Computed properties of V12Sn2SiGe (Fm-3)

V12Sn2SiGe was modelled from V6MoSi (Pm-3) by replacing 50% of the Si by Ge in an ordered pattern, then replacing Mo by Sn.

Method
The geometry is from r2SCAN (VASP, 500 eV cutoff) under symmetry constraints. Values from the machine-learned potential PET-OMat-S and vdW-DF2 (VASP) follow a separate relaxation.

Computing times, on virtual CPUs of a shared Intel Xeon server
Method | k-points | One run
r2SCAN (VASP) | 6×6×6 | 3.9 min on 6 CPUs
vdW-DF2 (VASP) | 6×6×6 | 2.4 min on 8 CPUs
PET-OMat-S | n/a | under 1 s on 1 CPU
One run is the wall time to compute the 16-atom cell from scratch, at fixed geometry with those k-points, plus any analysis of its bands, orbitals and charges, which differs between methods.

vdW-DF2 is the second nonlocal van der Waals functional, made for molecules. The density of states is a broadened average over interpolated bands, and can be 20% or more from the value at the Fermi level itself.

Structure
The crystal is cubic, Fm-3 (No. 202), with a = 9.664 Å. Its sites are Ge 4a (0, 0, 0); Si 4b (0, 0, 1/2); V 48h (0, 0.118, 0.256); Sn 8c (1/4, 1/4, 1/4).

Stability
At 0 K, PET-OMat-S finds no imaginary vibration at the zone centre.

Properties
Property | Method and value
Formation energy (eV/atom) | r2SCAN gives −0.253, PET-OMat-S gives −0.215, vdW-DF2 gives −0.035
Volume per atom (Å³) | r2SCAN gives 14.10, PET-OMat-S gives 14.32, vdW-DF2 gives 15.07
Bulk modulus (GPa) | PET-OMat-S gives 152
Density of states within 0.4 eV of E_F (states/eV per atom) | r2SCAN gives 1.15, vdW-DF2 gives 1.30

It has no band gap in r2SCAN, and the states at the Fermi level are mainly V d.